Relaxed structures: CsGaH4

One point defect at a time was put into CsGaH4: Ga vacancy; Cs vacancy; Cs interstitial. The perfect cell has 48 atoms. Its lattice was held, and the atoms relaxed.

CsGaH4 (Pnma), relaxed in r2SCAN (our DFT code):
{"group": "Pnma", "cell": {"a": 10.019, "b": 5.875, "c": 7.882}, "sites": [["Cs", "4c", 0.1864, 0.25, 0.1633], ["Ga", "4c", 0.0573, 0.25, 0.6979], ["H", "4c", 0.0891, 0.75, 0.3773], ["H", "4c", 0.1694, 0.25, 0.5559], ["H", "8d", 0.0776, 0.0314, 0.8149]]}

CsGaH4 (Pnma), relaxed in PBEsol (GPAW):
{"group": "Pnma", "cell": {"a": 9.864, "b": 5.699, "c": 7.726}, "sites": [["Cs", "4c", 0.1859, 0.25, 0.1619], ["Ga", "4c", 0.0578, 0.25, 0.6979], ["H", "4c", 0.0956, 0.75, 0.3793], ["H", "4c", 0.1749, 0.25, 0.5493], ["H", "8d", 0.0793, 0.0188, 0.8206]]}

CsGaH4 (Pnma), relaxed in LDA (our DFT code):
{"group": "Pnma", "cell": {"a": 9.708, "b": 5.54, "c": 7.523}, "sites": [["Cs", "4c", 0.1876, 0.25, 0.1618], ["Ga", "4c", 0.0561, 0.25, 0.6979], ["H", "4c", 0.0955, 0.75, 0.3798], ["H", "4c", 0.1723, 0.25, 0.5501], ["H", "8d", 0.0771, 0.0186, 0.8204]]}

A neutral Ga vacancy in CsGaH4 (Pnma), 48-atom cell, spin-polarized, relaxed in r2SCAN (our DFT code):
47
Lattice="0 5.8751 7.8816 0 -5.8751 7.8816 10.0189 0 0" pbc="T T T"
H 9.421 -0.088 1.389
Ga 9.703 -1.355 2.311
H 4.377 -0.207 2.385
Cs 6.997 1.469 2.549
H 1.203 -1.366 2.749
H 8.681 -1.35 3.521
Cs 3.224 -1.449 5.102
H 9.07 1.469 5.134
H 5.913 -3.12 5.272
H 5.9 0.185 5.33
H 8.322 1.469 5.287
H 5.9 2.753 5.33
Ga 5.657 -4.406 6.175
Ga 5.575 1.469 6.222
H 0.884 -3.118 6.339
Cs 8.228 -1.507 6.549
Cs 8.228 4.445 6.549
H 4.033 1.469 6.584
H 4.157 -4.406 6.679
H 6.708 -4.406 7.364
H 6.526 1.469 7.484
H 9.215 1.098 7.761
H 9.215 1.84 7.761
H 3.651 -1.425 8.157
H 3.651 4.363 8.157
H 6.187 -1.479 8.915
H 6.187 4.417 8.915
Cs 2.087 -4.406 9.04
Cs 2.085 1.469 9.043
H 9.421 -2.85 9.271
H 9.423 -0.292 9.305
H 9.423 3.229 9.305
Ga 4.669 -1.446 9.37
Ga 4.669 4.383 9.37
Ga 9.703 -1.582 10.193
H 4.377 -2.731 10.267
H 4.421 -0.162 10.279
H 4.421 3.099 10.279
Cs 7.123 1.469 10.458
H 1.203 -1.571 10.631
H 8.681 -1.588 11.403
H 1.644 1.469 12.109
H 9.126 1.469 12.85
Cs 3.224 -1.488 12.983
H 5.913 0.182 13.154
Ga 0.621 1.469 13.318
H 0.884 0.181 14.22

A neutral Ga vacancy in CsGaH4 (Pnma), 48-atom cell, spin-polarized, relaxed in PBEsol (GPAW):
47
Lattice="0 5.6991 7.7258 0 -5.6991 7.7258 9.8635 0 0" pbc="T T T"
H 9.296 0.034 1.329
Ga 9.646 -1.273 2.248
H 4.316 -0.143 2.392
H 1.378 -1.295 2.567
Cs 6.937 1.425 2.57
H 8.689 -1.3 3.562
Cs 3.117 -1.404 4.959
H 5.809 -2.95 5.09
H 8.875 1.425 5.082
H 5.785 0.106 5.187
H 5.785 2.744 5.187
H 8.114 1.425 5.287
Ga 5.458 -4.274 5.984
Ga 5.412 1.425 6.09
H 0.843 -2.948 6.244
H 3.859 -4.274 6.307
H 3.797 1.425 6.355
Cs 8.031 -1.473 6.477
Cs 8.031 4.323 6.477
H 6.38 -4.274 7.329
H 6.326 1.425 7.434
H 9.091 1.04 7.633
H 9.091 1.81 7.633
H 3.738 -1.372 7.887
H 3.738 4.222 7.887
Cs 2.133 -4.274 8.768
Cs 2.064 1.425 8.82
H 6.272 -1.409 8.9
H 6.272 4.259 8.9
H 9.296 -2.883 9.055
H 9.308 -0.26 9.055
H 9.308 3.11 9.055
Ga 4.672 -1.382 9.221
Ga 4.672 4.231 9.221
Ga 9.646 -1.576 9.973
H 4.316 -2.707 10.118
H 4.342 -0.063 10.131
H 4.342 2.913 10.131
H 1.378 -1.554 10.292
Cs 7.087 1.425 10.278
H 8.689 -1.55 11.288
H 1.396 1.425 11.724
Cs 3.117 -1.445 12.685
H 5.809 0.1 12.816
H 8.747 1.425 12.777
Ga 0.49 1.425 13.073
H 0.843 0.098 13.97

A neutral Ga vacancy in CsGaH4 (Pnma), 48-atom cell, spin-polarized, relaxed in LDA (our DFT code) (doubtful):
47
Lattice="0 5.5399 7.5235 0 -5.5399 7.5235 9.7075 0 0" pbc="T T T"
H 9.172 0.019 1.282
Ga 9.496 -1.24 2.201
H 4.256 -0.147 2.333
Cs 6.848 1.385 2.491
H 1.333 -1.255 2.554
H 8.539 -1.24 3.463
Cs 3.088 -1.438 4.83
H 5.717 -2.866 4.967
H 5.639 0.096 5.033
H 8.729 1.385 4.953
H 5.639 2.674 5.033
H 7.961 1.385 5.178
Ga 5.421 -4.155 5.854
Ga 5.263 1.385 5.897
H 0.788 -2.864 6.093
H 3.66 1.385 6.087
H 3.878 -4.155 6.23
Cs 7.878 -1.388 6.304
Cs 7.878 4.158 6.304
H 6.381 -4.155 7.116
H 6.166 1.385 7.2
H 8.992 0.997 7.406
H 8.992 1.773 7.406
H 3.673 -1.339 7.687
H 3.673 4.109 7.687
Cs 2.102 -4.155 8.539
Cs 2.046 1.385 8.612
H 6.163 -1.388 8.655
H 6.163 4.158 8.655
H 9.172 -2.789 8.805
H 9.189 -0.236 8.848
H 9.189 3.006 8.848
Ga 4.606 -1.345 8.969
Ga 4.606 4.115 8.969
Ga 9.496 -1.53 9.724
H 4.307 -0.052 9.847
H 4.307 2.821 9.847
H 4.256 -2.623 9.856
Cs 6.974 1.385 9.989
H 1.333 -1.515 10.078
H 8.539 -1.53 10.987
H 1.377 1.385 11.452
Cs 3.088 -1.332 12.354
H 8.611 1.385 12.406
H 5.717 0.096 12.491
Ga 0.454 1.385 12.739
H 0.788 0.094 13.617

A neutral Cs interstitial in CsGaH4 (Pnma), 48-atom cell, spin-polarized, relaxed in r2SCAN (our DFT code):
49
Lattice="0 5.8751 7.8816 0 -5.8751 7.8816 10.0189 0 0" pbc="T T T"
H 9.357 -0.211 1.466
Ga 9.676 -1.436 2.44
H 4.268 -0.139 2.389
Cs 7.074 1.469 2.709
H 1.194 -1.359 2.846
H 8.687 -1.372 3.674
H 0.269 1.469 3.745
Cs 3.155 1.469 4.435
Cs 3.218 -2.178 5.146
Ga 10.008 1.469 5.306
H 6.024 -3.109 5.551
H 5.742 0.198 5.631
H 8.466 1.469 5.597
H 5.742 2.74 5.631
H 0.727 0.197 5.94
H 0.727 2.741 5.94
H 0.613 -3.138 6.288
Ga 5.834 -4.406 6.454
Ga 5.682 1.469 6.608
Cs 8.174 -1.447 6.77
Cs 8.174 4.384 6.77
H 4.349 -4.406 7.033
H 4.234 1.469 7.246
H 6.954 -4.406 7.584
H 6.852 1.469 7.651
H 3.504 -1.567 8.138
H 3.504 4.504 8.138
Cs 1.834 -4.406 8.791
H 6.065 -1.592 8.901
H 6.065 4.53 8.901
Cs 1.951 1.469 9.067
H 9.357 -2.726 9.348
Ga 4.546 -1.527 9.335
Ga 4.546 4.465 9.335
H 9.401 -0.169 9.488
H 9.401 3.106 9.488
H 4.291 -0.219 10.21
H 4.291 3.157 10.21
H 4.268 -2.799 10.271
Ga 9.676 -1.502 10.321
Cs 6.893 1.469 10.632
H 1.194 -1.578 10.728
H 8.687 -1.566 11.556
H 1.163 1.469 12.011
Cs 3.218 -0.759 13.027
H 8.691 1.469 13.008
Ga 0.218 1.469 13.282
H 6.024 0.171 13.433
H 0.613 0.201 14.169

A neutral Cs interstitial in CsGaH4 (Pnma), 48-atom cell, spin-polarized, relaxed in PBEsol (GPAW):
49
Lattice="0 5.6991 7.7258 0 -5.6991 7.7258 9.8635 0 0" pbc="T T T"
H 9.202 -0.111 1.433
Ga 9.561 -1.35 2.45
H 4.176 -0.139 2.367
Cs 6.908 1.425 2.671
H 1.295 -1.275 2.81
H 0.276 1.425 3.549
H 8.571 -1.27 3.737
Cs 3.098 1.425 4.339
Cs 3.171 -2.128 5.075
Ga 9.837 1.425 5.151
H 5.974 -2.947 5.353
H 5.657 0.116 5.438
H 5.657 2.734 5.438
H 8.246 1.425 5.452
H 0.753 0.124 5.815
H 0.753 2.726 5.815
H 0.624 -2.969 6.196
Ga 5.804 -4.274 6.298
Ga 5.625 1.425 6.448
Cs 8.075 -1.379 6.69
Cs 8.075 4.229 6.69
H 4.255 -4.274 6.86
H 4.135 1.425 7.111
H 6.94 -4.274 7.467
H 6.846 1.425 7.507
H 3.324 -1.422 7.935
H 3.324 4.272 7.935
Cs 1.813 -4.274 8.616
H 5.997 -1.402 8.731
H 5.997 4.251 8.731
Cs 1.838 1.425 8.764
Ga 4.422 -1.384 9.15
Ga 4.422 4.233 9.15
H 9.202 -2.738 9.159
H 9.245 -0.119 9.339
H 9.245 2.968 9.339
H 4.176 -2.711 10.093
H 4.141 -0.051 10.067
H 4.141 2.901 10.067
Ga 9.561 -1.499 10.175
Cs 6.82 1.425 10.384
H 1.295 -1.574 10.535
H 8.571 -1.58 11.463
H 1.171 1.425 11.706
Cs 3.171 -0.722 12.801
H 8.465 1.425 12.755
Ga 0.198 1.425 13.019
H 5.974 0.097 13.079
H 0.624 0.119 13.922

A neutral Cs interstitial in CsGaH4 (Pnma), 48-atom cell, spin-polarized, relaxed in LDA (our DFT code) (doubtful):
49
Lattice="0 5.5399 7.5235 0 -5.5399 7.5235 9.7075 0 0" pbc="T T T"
H 9.059 -0.097 1.426
H 4.133 -0.154 2.291
Ga 9.411 -1.322 2.39
Cs 6.787 1.385 2.625
H 1.259 -1.25 2.74
H 0.259 1.385 3.473
H 8.444 -1.275 3.643
Cs 3.046 1.385 4.18
Cs 3.108 -2.058 4.935
Ga 9.693 1.385 5.033
H 5.854 -2.865 5.229
H 5.556 0.112 5.297
H 8.149 1.385 5.344
H 5.556 2.658 5.297
H 0.748 0.117 5.673
H 0.748 2.653 5.673
H 0.606 -2.882 6.018
Ga 5.687 -4.155 6.149
Ga 5.516 1.385 6.28
Cs 7.939 -1.349 6.524
Cs 7.939 4.119 6.524
H 4.176 -4.155 6.681
H 4.065 1.385 6.915
H 6.798 -4.155 7.28
H 6.709 1.385 7.301
H 3.308 -1.371 7.722
H 3.308 4.141 7.722
Cs 1.798 -4.155 8.38
H 5.911 -1.347 8.51
Cs 1.805 1.385 8.504
H 5.911 4.117 8.51
H 9.059 -2.673 8.949
Ga 4.377 -1.327 8.902
Ga 4.377 4.097 8.902
H 9.109 -0.117 9.077
H 9.109 2.887 9.077
H 4.133 -2.616 9.815
H 4.095 -0.024 9.78
H 4.095 2.794 9.78
Ga 9.411 -1.448 9.914
Cs 6.744 1.385 10.114
H 1.259 -1.52 10.264
H 8.444 -1.495 11.166
H 1.104 1.385 11.377
H 8.334 1.385 12.446
Cs 3.108 -0.712 12.459
Ga 0.185 1.385 12.672
H 5.854 0.095 12.753
H 0.606 0.112 13.542
